Relaxed structures: Cd3Zn2Se5

Biaxial strain was applied to Cd3Zn2Se5 in the (11-20) plane. Positive strain is tensile. Indices refer to the conventional cell of the ordered crystal (R3m). On the cubic axes of the simpler crystal in which Zn and Cd aren't told apart, (11-20) is of the type {110}. The atoms and the rest of the lattice relaxed, so that the only stress is the imposed one.

Cd3Zn2Se5 (R3m), relaxed in r2SCAN (VASP):
{"group": "R3m", "cell": {"a": 4.193, "c": 51.949}, "sites": [["Cd", "3a", 0, 0, 0.2006], ["Cd", "3a", 0, 0, 0.6043], ["Cd", "3a", 0, 0, 0.7969], ["Se", "3a", 0, 0, 0.0499], ["Se", "3a", 0, 0, 0.2514], ["Se", "3a", 0, 0, 0.4442], ["Se", "3a", 0, 0, 0.6553], ["Se", "3a", 0, 0, 0.8477], ["Zn", "3a", 0, 0, 0.0027], ["Zn", "3a", 0, 0, 0.3971]]}

Cd3Zn2Se5 (R3m), relaxed in PBEsol (VASP):
{"group": "R3m", "cell": {"a": 4.166, "c": 51.561}, "sites": [["Cd", "3a", 0, 0, 0.2005], ["Cd", "3a", 0, 0, 0.6042], ["Cd", "3a", 0, 0, 0.797], ["Se", "3a", 0, 0, 0.05], ["Se", "3a", 0, 0, 0.2513], ["Se", "3a", 0, 0, 0.4444], ["Se", "3a", 0, 0, 0.6552], ["Se", "3a", 0, 0, 0.8478], ["Zn", "3a", 0, 0, 0.0025], ["Zn", "3a", 0, 0, 0.3971]]}

Cd3Zn2Se5 (R3m), +0.5% biaxial strain in the (11-20) plane, relaxed in r2SCAN (VASP):
{"group": "Cm", "cell": {"a": 7.299, "b": 4.173, "c": 17.572, "beta": 97.96}, "sites": [["Cd", "2a", 0.1045, 0.5, 0.813], ["Cd", "2a", 0.2002, 0, 0.6018], ["Cd", "2a", 0.2952, 0.5, 0.3909], ["Se", "2a", 0.0493, 0, 0.1496], ["Se", "2a", 0.1565, 0.5, 0.9656], ["Se", "2a", 0.2529, 0, 0.7538], ["Se", "2a", 0.3487, 0.5, 0.5429], ["Se", "2a", 0.4439, 0, 0.3325], ["Zn", "2a", 0.0034, 0, 0.0083], ["Zn", "2a", 0.3956, 0, 0.1917]]}

Cd3Zn2Se5 (R3m), +0.5% biaxial strain in the (11-20) plane, relaxed in PBEsol (VASP):
{"group": "Cm", "cell": {"a": 7.252, "b": 4.146, "c": 17.441, "beta": 97.97}, "sites": [["Cd", "2a", 0.2045, 0, 0.6089], ["Cd", "2a", 0.3001, 0.5, 0.3982], ["Cd", "2a", 0.3961, 0, 0.1873], ["Se", "2a", 0.0557, 0.5, 0.667], ["Se", "2a", 0.1514, 0, 0.4568], ["Se", "2a", 0.2476, 0.5, 0.2462], ["Se", "2a", 0.344, 0, 0.0347], ["Se", "2a", 0.4499, 0.5, 0.8503], ["Zn", "2a", 0.1034, 0.5, 0.8084], ["Zn", "2a", 0.4974, 0.5, 0.9922]]}

Cd3Zn2Se5 (R3m), +1% biaxial strain in the (11-20) plane, relaxed in r2SCAN (VASP):
{"group": "Cm", "cell": {"a": 7.335, "b": 4.154, "c": 17.66, "beta": 97.96}, "sites": [["Cd", "2a", 0.2062, 0, 0.609], ["Cd", "2a", 0.3005, 0.5, 0.398], ["Cd", "2a", 0.396, 0, 0.1869], ["Se", "2a", 0.0562, 0.5, 0.6676], ["Se", "2a", 0.1507, 0, 0.4573], ["Se", "2a", 0.2463, 0.5, 0.2463], ["Se", "2a", 0.3429, 0, 0.0346], ["Se", "2a", 0.4502, 0.5, 0.8506], ["Zn", "2a", 0.1043, 0.5, 0.8081], ["Zn", "2a", 0.4966, 0.5, 0.9915]]}

Cd3Zn2Se5 (R3m), +1% biaxial strain in the (11-20) plane, relaxed in PBEsol (VASP):
{"group": "Cm", "cell": {"a": 7.288, "b": 4.127, "c": 17.528, "beta": 97.97}, "sites": [["Cd", "2a", 0.2061, 0, 0.6086], ["Cd", "2a", 0.3011, 0.5, 0.398], ["Cd", "2a", 0.3966, 0, 0.1872], ["Se", "2a", 0.0559, 0.5, 0.6672], ["Se", "2a", 0.1512, 0, 0.457], ["Se", "2a", 0.2468, 0.5, 0.2463], ["Se", "2a", 0.3427, 0, 0.0349], ["Se", "2a", 0.4494, 0.5, 0.8506], ["Zn", "2a", 0.1035, 0.5, 0.8082], ["Zn", "2a", 0.4966, 0.5, 0.9921]]}

Cd3Zn2Se5 (R3m), +1.5% biaxial strain in the (11-20) plane, relaxed in r2SCAN (VASP):
{"group": "Cm", "cell": {"a": 7.371, "b": 4.136, "c": 17.747, "beta": 97.96}, "sites": [["Cd", "2a", 0.1033, 0.5, 0.8132], ["Cd", "2a", 0.1987, 0, 0.6021], ["Cd", "2a", 0.2926, 0.5, 0.3912], ["Se", "2a", 0.0502, 0, 0.1492], ["Se", "2a", 0.1578, 0.5, 0.9652], ["Se", "2a", 0.2543, 0, 0.7536], ["Se", "2a", 0.3497, 0.5, 0.5426], ["Se", "2a", 0.444, 0, 0.3323], ["Zn", "2a", 0.0037, 0, 0.0086], ["Zn", "2a", 0.3957, 0, 0.1921]]}

Cd3Zn2Se5 (R3m), +1.5% biaxial strain in the (11-20) plane, relaxed in PBEsol (VASP):
{"group": "Cm", "cell": {"a": 7.324, "b": 4.109, "c": 17.615, "beta": 97.97}, "sites": [["Cd", "2a", 0.1027, 0.5, 0.8129], ["Cd", "2a", 0.198, 0, 0.6021], ["Cd", "2a", 0.2928, 0.5, 0.3915], ["Se", "2a", 0.0511, 0, 0.1493], ["Se", "2a", 0.1581, 0.5, 0.9648], ["Se", "2a", 0.2538, 0, 0.7535], ["Se", "2a", 0.3492, 0.5, 0.5429], ["Se", "2a", 0.4442, 0, 0.3328], ["Zn", "2a", 0.0038, 0, 0.0081], ["Zn", "2a", 0.3964, 0, 0.1921]]}

Cd3Zn2Se5 (R3m), +1.5% biaxial strain in the (11-20) plane, other dimensions held, relaxed in r2SCAN (VASP):
{"group": "Cm", "cell": {"a": 7.371, "b": 4.193, "c": 17.747, "beta": 97.96}, "sites": [["Cd", "2a", 0.2052, 0, 0.609], ["Cd", "2a", 0.3002, 0.5, 0.3983], ["Cd", "2a", 0.3962, 0, 0.1873], ["Se", "2a", 0.0558, 0.5, 0.6673], ["Se", "2a", 0.151, 0, 0.457], ["Se", "2a", 0.247, 0.5, 0.2462], ["Se", "2a", 0.3439, 0, 0.0348], ["Se", "2a", 0.4501, 0.5, 0.8506], ["Zn", "2a", 0.1035, 0.5, 0.8078], ["Zn", "2a", 0.4971, 0.5, 0.9916]]}

Cd3Zn2Se5 (R3m), +1.5% biaxial strain in the (11-20) plane, other dimensions held, relaxed in PBEsol (VASP):
{"group": "Cm", "cell": {"a": 7.324, "b": 4.166, "c": 17.615, "beta": 97.97}, "sites": [["Cd", "2a", 0.1034, 0.5, 0.8124], ["Cd", "2a", 0.1993, 0, 0.6017], ["Cd", "2a", 0.295, 0.5, 0.3913], ["Se", "2a", 0.0504, 0, 0.1495], ["Se", "2a", 0.1563, 0.5, 0.9649], ["Se", "2a", 0.2526, 0, 0.7537], ["Se", "2a", 0.3486, 0.5, 0.5432], ["Se", "2a", 0.4445, 0, 0.3332], ["Zn", "2a", 0.003, 0, 0.0079], ["Zn", "2a", 0.3969, 0, 0.1921]]}
